Relaxed structures: Sr2PdAg3Zn4

The amount of Hg in Sr2PdAg3Zn4 was varied, by putting it in place of one Zn atom (site 1 of 3) in cells of 20 and 10 atoms. In each cell the atoms and the lattice relaxed.

Sr2PdAg3Zn4 (P-4m2), relaxed in PBEsol (our DFT code):
{"group": "P-4m2", "cell": {"a": 4.507, "c": 10.158}, "sites": [["Ag", "1b", 0.5, 0.5, 0], ["Ag", "2g", 0, 0.5, 0.6289], ["Pd", "1a", 0, 0, 0], ["Sr", "2g", 0, 0.5, 0.2419], ["Zn", "1c", 0.5, 0.5, 0.5], ["Zn", "1d", 0, 0, 0.5], ["Zn", "2g", 0, 0.5, 0.8815]]}

Sr2PdAg3Zn4 (P-4m2), relaxed in AM05 (VASP):
{"group": "P-4m2", "cell": {"a": 4.521, "c": 10.168}, "sites": [["Ag", "1b", 0.5, 0.5, 0], ["Ag", "2g", 0, 0.5, 0.6288], ["Pd", "1a", 0, 0, 0], ["Sr", "2g", 0, 0.5, 0.2419], ["Zn", "1c", 0.5, 0.5, 0.5], ["Zn", "1d", 0, 0, 0.5], ["Zn", "2g", 0, 0.5, 0.882]]}

Sr2PdAg3Zn4 (P-4m2), relaxed in r2SCAN+SOC (our DFT code):
{"group": "P-4m2", "cell": {"a": 4.556, "c": 10.206}, "sites": [["Ag", "1b", 0.5, 0.5, 0], ["Ag", "2g", 0, 0.5, 0.6282], ["Pd", "1a", 0, 0, 0], ["Sr", "2g", 0, 0.5, 0.2421], ["Zn", "1c", 0.5, 0.5, 0.5], ["Zn", "1d", 0, 0, 0.5], ["Zn", "2g", 0, 0.5, 0.8827]]}

Sr2PdAg3Zn4 (P-4m2), relaxed in HSE06 (our DFT code):
{"group": "P-4m2", "cell": {"a": 4.632, "c": 10.263}, "sites": [["Ag", "1b", 0.5, 0.5, 0], ["Ag", "2g", 0, 0.5, 0.6287], ["Pd", "1a", 0, 0, 0], ["Sr", "2g", 0, 0.5, 0.2402], ["Zn", "1c", 0.5, 0.5, 0.5], ["Zn", "1d", 0, 0, 0.5], ["Zn", "2g", 0, 0.5, 0.8854]]}

Hg substituting for Zn (site 1 of 3) in Sr2PdAg3Zn4 (P-4m2), 12.5% Hg, relaxed in r2SCAN (our DFT code) (doubtful: a reported test of magnetic order or of stability may not show what is said of it):
{"group": "I-42m", "cell": {"a": 6.359, "c": 21.344}, "sites": [["Ag", "4e", 0, 0, 0.2497], ["Ag", "8i", 0.2364, 0.2364, 0.4301], ["Hg", "2a", 0, 0, 0], ["Pd", "4d", 0, 0.5, 0.25], ["Sr", "8i", 0.2479, 0.2479, 0.1294], ["Zn", "2b", 0, 0, 0.5], ["Zn", "4c", 0, 0.5, 0], ["Zn", "8i", 0.2495, 0.2495, 0.3089]]}

Hg substituting for Zn (site 1 of 3) in Sr2PdAg3Zn4 (P-4m2), 12.5% Hg, relaxed in PBEsol (our DFT code) (doubtful: a reported test of magnetic order or of stability may not show what is said of it):
{"group": "I-42m", "cell": {"a": 6.243, "c": 21.503}, "sites": [["Ag", "4e", 0, 0, 0.2497], ["Ag", "8i", 0.2367, 0.2367, 0.4294], ["Hg", "2a", 0, 0, 0], ["Pd", "4d", 0, 0.5, 0.25], ["Sr", "8i", 0.2475, 0.2475, 0.1294], ["Zn", "2b", 0, 0, 0.5], ["Zn", "4c", 0, 0.5, 0], ["Zn", "8i", 0.2493, 0.2493, 0.3103]]}

Hg substituting for Zn (site 1 of 3) in Sr2PdAg3Zn4 (P-4m2), 12.5% Hg, relaxed in r2SCAN+SOC (our DFT code) (doubtful: a reported test of magnetic order or of stability may not show what is said of it):
{"group": "I-42m", "cell": {"a": 6.359, "c": 21.3}, "sites": [["Ag", "4e", 0, 0, 0.2497], ["Ag", "8i", 0.2371, 0.2371, 0.4304], ["Hg", "2a", 0, 0, 0], ["Pd", "4d", 0, 0.5, 0.25], ["Sr", "8i", 0.2479, 0.2479, 0.1291], ["Zn", "2b", 0, 0, 0.5], ["Zn", "4c", 0, 0.5, 0], ["Zn", "8i", 0.2494, 0.2494, 0.3089]]}

Hg substituting for Zn (site 1 of 3) in Sr2PdAg3Zn4 (P-4m2), 12.5% Hg, relaxed in HSE06 (our DFT code) (doubtful: a reported test of magnetic order or of stability may not show what is said of it):
{"group": "I-42m", "cell": {"a": 6.437, "c": 21.59}, "sites": [["Ag", "4e", 0, 0, 0.2498], ["Ag", "8i", 0.2376, 0.2376, 0.4296], ["Hg", "2a", 0, 0, 0], ["Pd", "4d", 0, 0.5, 0.25], ["Sr", "8i", 0.248, 0.248, 0.1298], ["Zn", "2b", 0, 0, 0.5], ["Zn", "4c", 0, 0.5, 0], ["Zn", "8i", 0.2495, 0.2495, 0.3083]]}

Hg substituting for Zn (site 1 of 3) in Sr2PdAg3Zn4 (P-4m2), 25% Hg, relaxed in r2SCAN (our DFT code) (doubtful: a reported test of magnetic order or of stability may not show what is said of it):
10
Lattice="4.5871 0 0 0 4.5871 0 0 0 10.501" pbc="T T T"
Pd 0 0 0
Ag 2.294 2.294 0
Zn 2.294 0 1.145
Sr 0 2.294 2.491
Ag 2.294 0 3.712
Zn 0 0 5.251
Hg 2.294 2.294 5.251
Ag 0 2.294 6.789
Sr 2.294 0 8.01
Zn 0 2.294 9.356

Hg substituting for Zn (site 1 of 3) in Sr2PdAg3Zn4 (P-4m2), 25% Hg, relaxed in PBEsol (our DFT code) (doubtful: a reported test of magnetic order or of stability may not show what is said of it):
10
Lattice="4.525 0 0 0 4.525 0 0 0 10.4813" pbc="T T T"
Pd 0 0 0
Ag 2.262 2.262 0
Zn 2.262 0 1.166
Sr 0 2.262 2.486
Ag 2.262 0 3.706
Zn 0 0 5.241
Hg 2.262 2.262 5.241
Ag 0 2.262 6.775
Sr 2.262 0 7.996
Zn 0 2.262 9.316

Hg substituting for Zn (site 1 of 3) in Sr2PdAg3Zn4 (P-4m2), 25% Hg, relaxed in AM05 (VASP) (doubtful: a reported test of magnetic order or of stability may not show what is said of it):
10
Lattice="4.5445 0 0 0 4.5445 0 0 0 10.4813" pbc="T T T"
Pd 0 0 0
Ag 2.272 2.272 0
Zn 2.272 0 1.157
Sr 0 2.272 2.484
Ag 2.272 0 3.705
Zn 0 0 5.241
Hg 2.272 2.272 5.241
Ag 0 2.272 6.776
Sr 2.272 0 7.997
Zn 0 2.272 9.325

Hg substituting for Zn (site 1 of 3) in Sr2PdAg3Zn4 (P-4m2), 25% Hg, relaxed in r2SCAN+SOC (our DFT code) (doubtful: a reported test of magnetic order or of stability may not show what is said of it):
10
Lattice="4.5776 0 0 0 4.5776 0 0 0 10.5079" pbc="T T T"
Pd 0 0 0
Ag 2.289 2.289 0
Zn 2.289 0 1.151
Sr 0 2.289 2.501
Ag 2.289 0 3.719
Zn 0 0 5.254
Hg 2.289 2.289 5.254
Ag 0 2.289 6.789
Sr 2.289 0 8.007
Zn 0 2.289 9.356

Hg substituting for Zn (site 1 of 3) in Sr2PdAg3Zn4 (P-4m2), 25% Hg, relaxed in HSE06 (our DFT code) (doubtful: a reported test of magnetic order or of stability may not show what is said of it):
10
Lattice="4.6594 0 0 0 4.6594 0 0 0 10.5336" pbc="T T T"
Pd 0 0 0
Ag 2.33 2.33 0
Zn 2.33 0 1.127
Sr 0 2.33 2.49
Ag 2.33 0 3.732
Zn 0 0 5.267
Hg 2.33 2.33 5.267
Ag 0 2.33 6.801
Sr 2.33 0 8.044
Zn 0 2.33 9.406
